Crystal record: Ti3Ni5Al4 (Pmm2)

Ti3Ni5Al4 was derived from Ti3Co5Al4 (Pmm2; itself made from TiCo3 by substitution) by replacing Co by Ni.

Method
PBEsol: plane-wave DFT (our DFT code), gave the structure
MACE-MPA-0: machine-learned potential, relaxed for itself

Computing times, on virtual CPUs of a shared AMD EPYC server
Method | k-points | One run
PBEsol (our DFT code) | 11×8×3 | 95 s on 1 CPU
r2SCAN (VASP) | 11×8×3 | not given
MACE-MPA-0 | n/a | under 1 s on 1 CPU
One run is the wall time to compute the 12-atom cell from scratch, at fixed geometry with those k-points, plus any analysis of its bands, orbitals and charges, which differs between methods.

The properties listed below are for a state with no moment on Ni. The density of states is a broadened average over interpolated bands, and can be 20% or more from the value at the Fermi level itself.

Structure
{"space_group": "Pmm2 (No. 25)", "abc_angstrom": [3.09, 4.051, 12.466], "angles": [90, 90, 90], "sites": [["Al", "1c", 0.5, 0, 0.1688], ["Al", "1d", 0.5, 0.5, 0.3094], ["Al", "1b", 0, 0.5, 0.5074], ["Al", "1b", 0, 0.5, 0.8321], ["Ti", "1a", 0, 0, 0.9928], ["Ti", "1a", 0, 0, 0.3503], ["Ti", "1a", 0, 0, 0.6708], ["Ni", "1d", 0.5, 0.5, 0.9915], ["Ni", "1b", 0, 0.5, 0.1519], ["Ni", "1c", 0.5, 0, 0.5207], ["Ni", "1d", 0.5, 0.5, 0.6719], ["Ni", "1c", 0.5, 0, 0.8324]]}

Stability
At 0 K, MACE-MPA-0 finds no imaginary vibration in a supercell of 48 atoms.

Properties
Property | Method and value
Formation energy (eV/atom) | PBEsol gives −0.456, MACE-MPA-0 gives −0.442
Volume per atom (Å³) | PBEsol gives 13.00, MACE-MPA-0 gives 13.35
Bulk modulus (GPa) | MACE-MPA-0 gives 149
Density of states within 0.4 eV of E_F (states/eV per atom) | PBEsol gives 0.78

It has no band gap in PBEsol, and the states at the Fermi level are mainly Ti d and Ni d. The hybrid HSE06 in our DFT code has no result, as its electronic state failed the program's own checks. The force field EAM has no result, as it relaxes the crystal to another structure.